Trigonal CdCuGe2O6 from first principles

CdCuGe2O6 was built from CdZnSn2O6 (R3; itself made from ZnSnO3 by substitution) by replacing Sn by Ge, then replacing Zn by Cu.

Method
PBE: plane-wave DFT (VASP), gave the structure

Computing times, on virtual CPUs of a shared server
Method | k-points | One run
PBE (VASP) | 7×7×7 | 4.4 min on 2 CPUs
One run is the wall time to compute the 10-atom cell from scratch, at fixed geometry with those k-points, plus any analysis of its bands, orbitals and charges, which differs between methods.

The density of states is a broadened average over interpolated bands, and can be 20% or more from the value at the Fermi level itself. PBE often misses the gap of magnetic compounds like this one. The spins were started parallel, and another order may lie lower.

Properties
Formation energy (eV/atom): PBE gives −1.249
Spin moment per atom (μB): PBE gives 0.10
Volume per atom (Å³): PBE gives 11.05
Density of states at E_F (states/eV per atom): PBE gives 0.35

It has no band gap in PBE, and the states at the Fermi level are mainly Cu d and O p. The machine-learned potential MACE-MPA-0 has no result, as it relaxes the crystal to another structure.

Structure
Trigonal, R3 (No. 146, hexagonal axes), with a = 5.121 Å, c = 14.597 Å
O 9b (0.3188, 0.0575, 0.2412), 9b (0.3456, 0.3145, 0.0942)
Cu 3a (0, 0, 0.3630)
Cd 3a (0, 0, 0.6320)
Ge 3a (0, 0, 0.8419), 3a (0, 0, 0.1571)